Crystal record: MgV2Br6 (C2/m)

This crystal was derived from MgV2Cl6 (C2/m) by replacing Cl by Br.

How was it computed?
The geometry is from r2SCAN+D3(BJ) (500 eV cutoff) under symmetry constraints. Values from the hybrid HSE06+D3(BJ) and rVV10 follow a separate relaxation.

Computing times, on virtual CPUs of a shared Intel Xeon server
Method | k-points | One run
r2SCAN+D3(BJ) | 7×7×3 | 3 min on 2 CPUs
rVV10 | 7×7×3 | 2 min on 2 CPUs
r2SCAN | 7×7×3 | 2 min on 2 CPUs
HISS | 4×4×2 | 2.6 min on 2 CPUs
HSE06+D3(BJ) | 4×4×2 | 2.1 min on 2 CPUs
PBEsol+DMFT (w2dynamics) | 10×10×4 | not given
One run is the wall time to compute the 9-atom cell from scratch, at fixed geometry with those k-points, plus any analysis of its bands, orbitals and charges, which differs between methods. Semilocal runs correct the energies, forces and stresses of HSE06+D3(BJ) for a coarse k-mesh, and a single run's time leaves them out. DMFT's k-points and times are for primitive cells, which can have fewer atoms, and one run covers its bands and all the iterations of its loop.

The formation energy's elemental references include the Br2 molecule. HSE06+D3(BJ): In tests on layered crystals, this functional made a layer's own lattice about 1% too small, and put the layers about 3% too close. The HSE06+D3(BJ) k-mesh is coarse, which can put its gap about 0.05 eV off. Bulk MgV2Br6 was computed with parallel spins. At its relaxed geometry under rVV10, the lower of two antiparallel starts ends about 25 meV per magnetic atom lower, so the moment, gap and stability given are not the ground state's.

Where are the atoms?
data_MgV2Br6
_symmetry_space_group_name_H-M 'C2/m'
_symmetry_Int_Tables_number 12
_cell_length_a 14.013
_cell_length_b 3.807
_cell_length_c 9.038
_cell_angle_alpha 90
_cell_angle_beta 105.37
_cell_angle_gamma 90
loop_
_atom_site_label
_atom_site_fract_x
_atom_site_fract_y
_atom_site_fract_z
Mg1 0 0 0
Br1 0.032 0 0.3039
Br2 0.3006 0 0.3661
Br3 0.6368 0 0.0324
V1 0.6661 0 0.3327

What is known of its stability?
At 0 K, r2SCAN+D3(BJ) finds no imaginary vibration at the zone centre.

What does the calculation predict?
Property | r2SCAN+D3(BJ) | HSE06+D3(BJ) | rVV10
Band gap (eV) | 2.24 | 3.93 | 1.27
Formation energy (eV/atom) | −1.596 | −1.718 | −1.322
Spin moment per atom (μB) | 0.67 | 0.67 | 0.67
Volume per atom (Å³) | 25.83 | 24.79 | 26.10

In r2SCAN+D3(BJ) the valence edge is mainly V d; the conduction edge is mainly V d. The hybrid HISS in a DFT program disagrees on the band gap, giving 5.19 eV. Dynamical mean-field theory (PBEsol+DMFT in w2dynamics; U = 5.8 eV and J = 0.64 eV on V d; a static U of 3 eV on Br p) describes the paramagnet at 600 K. Such results depend on U and J, and a gap is typically 0.6 eV off. The paramagnet is an insulator, whose states are 88% V d just below the gap and 84% just above. It has a gap of about 2.8 eV and unscreened d moments of up to 3.0 μB.